Orthorhombic NaScZr2O6 from first principles

NaScZr2O6 was derived from NaLaZr2O6 (Cm; itself made from BaTiO3 by substitution) by replacing La by Sc.

How was it computed?
Structure relaxed by PBE in our DFT code. Also run on that structure: the hybrid PBE0 (our DFT code) and r2SCAN (VASP). Relaxed separately: the machine-learned potential MACE-MPA-0.

Computing times, on virtual CPUs of a shared Intel Xeon (Granite Rapids) server
Method | k-points | One run
PBE (our DFT code) | 6×6×3 | 45 s on 1 CPU
r2SCAN (VASP) | 6×6×3 | not given
PBE0 (our DFT code) | 3×3×2 | 59 s on 1 CPU
MACE-MPA-0 | n/a | under 1 s on 1 CPU
One run is the wall time to compute the 10-atom cell from scratch, at fixed geometry with those k-points, plus any analysis of its bands, orbitals and charges, which differs between methods.

A machine-learned potential finds that this structure, once disturbed, distorts and gains at least 104 meV per atom. The PBE0 k-mesh misses a band edge, which was reached by a step of 0.18 eV along the PBE bands.

What does the calculation predict?
Property | Method and value
Band gap (eV) | PBE gives 3.19, PBE0 gives 5.35, r2SCAN gives 3.70
Formation energy (eV/atom) | PBE gives −2.994, MACE-MPA-0 gives −3.112
Volume per atom (Å³) | PBE gives 14.26, MACE-MPA-0 gives 14.61
Harmonic-mean electron mass (m_e) | PBE gives 0.594
Harmonic-mean hole mass (m_e) | PBE gives 1.86
Highest TO phonon at Γ (cm⁻¹) | PBE gives 777, MACE-MPA-0 gives 796

In PBE the gap is indirect; the valence edge is mainly O p.

What is known of its stability?
At 0 K, PBE finds it unstable, with imaginary vibration at the zone centre (down to 83i cm⁻¹).

Where are the atoms?
Orthorhombic, Amm2 (No. 38), with a = 8.205 Å, b = 5.685 Å, c = 6.116 Å
O 8f (0.214, 0.274, 0.298), 2a (0, 0, 0.549), 2b (1/2, 0, 0.530)
Na 2b (1/2, 0, 0.921)
Zr 4c (0.252, 0, 0.499)
Sc 2a (0, 0, 0.867)

Zr has 6 O at 2.01 to 2.25 Å; Sc has 5 O at 1.94 to 2.22 Å.